Relaxed structures: LaRu3Si2

The amount of Ga in LaRu3Si2 was varied, by putting it in place of one Si atom in cells of 36, 18 and 12 atoms. In each cell the atoms and the lattice relaxed.

Ga substituting for Si in LaRu3Si2 (P6/mmm), 8.33% Ga, relaxed in PBE (VASP):
{"group": "R32", "cell": {"a": 9.898, "c": 21.514}, "sites": [["Ga", "3b", 0, 0, 0.5], ["La", "9d", 0, 0.6615, 0], ["La", "9e", 0, 0.6614, 0.5], ["Ru", "18f", 0.0055, 0.1671, 0.9117], ["Ru", "18f", 0.0063, 0.1756, 0.2493], ["Ru", "18f", 0.0168, 0.1748, 0.591], ["Si", "3a", 0, 0, 0], ["Si", "6c", 0, 0, 0.1713], ["Si", "6c", 0, 0, 0.3276], ["Si", "9d", 0, 0.3145, 0], ["Si", "9e", 0, 0.3112, 0.5]]}

Ga substituting for Si in LaRu3Si2 (P6/mmm), 16.7% Ga, relaxed in PBE (VASP):
{"group": "R32", "cell": {"a": 9.931, "c": 10.752}, "sites": [["Ga", "3b", 0, 0, 0.5], ["La", "9e", 0, 0.6565, 0.5], ["Ru", "9d", 0, 0.1753, 0], ["Ru", "18f", 0.0122, 0.1717, 0.3133], ["Si", "6c", 0, 0, 0.1507], ["Si", "9e", 0, 0.3019, 0.5]]}

Ga substituting for Si in LaRu3Si2 (P6/mmm), 25% Ga, relaxed in PBE (VASP):
12
Lattice="5.685 0.0001 0 -2.8424 4.8944 0 0 0 7.357" pbc="T T T"
Si 2.86 1.713 0.006
Ga -0.008 3.032 0.006
La -2.816 4.856 0.006
Ru 0.034 4.863 1.731
Ru 1.508 2.504 1.978
Ru 4.194 2.489 1.997
La 0.009 0.049 3.684
Si 2.838 1.392 3.684
Si 0.013 3.397 3.684
Ru 1.508 2.504 5.39
Ru 4.194 2.489 5.371
Ru 0.034 4.863 5.638

Ga substituting for Si in LaRu3Si2 (P6/mmm), 25% Ga, relaxed in r2SCAN (VASP):
12
Lattice="5.7266 0.0005 0 -2.8628 4.9181 0 0 0 7.1581" pbc="T T T"
Si 2.88 1.763 0.006
Ga 0.004 3.042 0.006
La 2.881 4.879 0.006
Ru 0.018 4.91 1.644
Ru 1.493 2.486 1.954
Ru 4.259 2.482 1.961
La 0.011 0.03 3.585
Si 2.871 1.376 3.585
Si 0.014 3.476 3.585
Ru 1.493 2.486 5.215
Ru 4.259 2.482 5.208
Ru 0.018 4.91 5.525

Ga substituting for Si in LaRu3Si2 (P6/mmm), 25% Ga, relaxed in PBEsol (SIESTA):
12
Lattice="5.607 0.0007 0 -2.8029 4.848 0 0 0 7.3279" pbc="T T T"
Si 2.823 1.733 0.006
Ga -0.003 2.982 0.006
La 2.822 4.811 0.006
Ru 0.023 4.823 1.692
Ru 1.479 2.469 1.982
Ru 4.151 2.463 1.999
La 0.011 0.041 3.67
Si 2.805 1.348 3.67
Si 0.017 3.409 3.67
Ru 4.151 2.463 5.34
Ru 1.479 2.469 5.357
Ru 0.023 4.823 5.648
